Trigonal MgLaAg2 from first principles

The starting structure is a calculated one from the Alexandria database (agm002343608).

The geometry is from r2SCAN (our DFT code, 500 eV cutoff) under symmetry constraints. Values from PBEsol (our DFT code) follow a separate relaxation.

Computing times, on virtual CPUs of a shared AMD EPYC server
Method | k-points | One run
r2SCAN (our DFT code) | 9×9×9 | 38 s on 1 CPU
PBEsol (our DFT code) | 9×9×9 | 21 s on 1 CPU
r2SCAN+SOC (our DFT code) | 9×9×9 | 63 s on 1 CPU
MS-B86bl (VASP) | 9×9×9 | not given
HSE06 (our DFT code) | 7×7×7 | 31 s on 4 CPUs
One run is the wall time to compute the 4-atom cell from scratch, at fixed geometry with those k-points, plus any analysis of its bands, orbitals and charges, which differs between methods.

The plasma energy is the unscreened one, from the bands' slopes on the Fermi surface, which was sampled on a fine grid of its own, and not on the k-mesh. It is not the plasmon's energy, which is shifted by transitions between bands. Among metals that have been measured, Drude fits to optical data mostly come within 10% of such values for simple and noble metals. They are up to about 40% lower for transition metals and their compounds, and lower still for strongly correlated ones. The mean over directions is a root mean square, and can be far from the value in any one direction: here the values in the basal plane and along c differ by a factor of up to 1.5. The resistivity is only the part that phonons cause in a perfect, ordered crystal, by the Boltzmann equation with harmonic phonons and no thermal expansion. In tests, half of 74 compounds measured 1.1 to 2 times r2SCAN's value, or 1.2 to 2.1 times PBEsol's, in part from their defects. A quarter measured more, carbides often several times as much, and a few about a third less than was computed. The mean over directions is the inverse of the mean conductivity, and is near a polycrystal's value.

The crystal is trigonal (R-3m). Its primitive cell in JSON:
{"lattice_angstrom": [[2.4212, 1.3979, 4.737], [-2.4212, 1.3979, 4.737], [0.0, -2.7958, 4.737]], "species": ["Mg", "Ag", "Ag", "La"], "fractional": [[0.5, 0.5, 0.5], [0.2176, 0.2176, 0.2176], [0.7824, 0.7824, 0.7824], [0.0, 0.0, 0.0]]}

Formation energy (eV/atom): r2SCAN gives −0.273, PBEsol gives −0.271
Volume per atom (Å³): r2SCAN gives 24.05, PBEsol gives 23.13
Resistivity from phonons at 300 K (mean over directions), in μΩ cm: r2SCAN gives 28.3, PBEsol gives 26.3
Drude plasma energy (mean over directions), in eV: r2SCAN gives 4.93, PBEsol gives 4.89

It has no band gap in r2SCAN. It has none in HSE06 either.

At 0 K, r2SCAN finds no imaginary vibration in a supercell of 108 atoms.